Relaxed structures: Mn2N

Superlattices of Mn2N and Ni2N were built with (001) interfaces. Each has n planes of Mn and then n of Ni, and n was varied. Each stands free: its atoms and lattice relaxed, so the two kinds of layer share one in-plane lattice. The two pure crystals are given unstrained, in the same structure.

Mn2N (Pnnm), spin-polarized, relaxed in PBEsol (Quantum ESPRESSO):
{"group": "Pnnm", "cell": {"a": 4.32, "b": 4.68, "c": 2.758}, "sites": [["Mn", "4g", 0.2456, 0.8331, 0.5], ["N", "2a", 0, 0, 0]]}
